Relaxed structures: SnGe4SiN8

In SnGe4SiN8, every Sn atom was replaced by Zr, Hf or Pb. Each began in the structure of SnGe4SiN8, and the atoms and the lattice relaxed within its symmetry.

HfGe4SiN8 (C2/m), relaxed in PBE (VASP):
{"group": "C2/m", "cell": {"a": 10.299, "b": 5.908, "c": 5.953, "beta": 125.19}, "sites": [["Ge", "4f", 0.25, 0.25, 0.5], ["Ge", "4i", 0.1215, 0, 0.8587], ["Hf", "2b", 0, 0.5, 0], ["N", "4i", 0.2341, 0.5, 0.7184], ["N", "4i", 0.2487, 0, 0.7282], ["N", "8j", 0.0058, 0.264, 0.275], ["Si", "2d", 0, 0.5, 0.5]]}
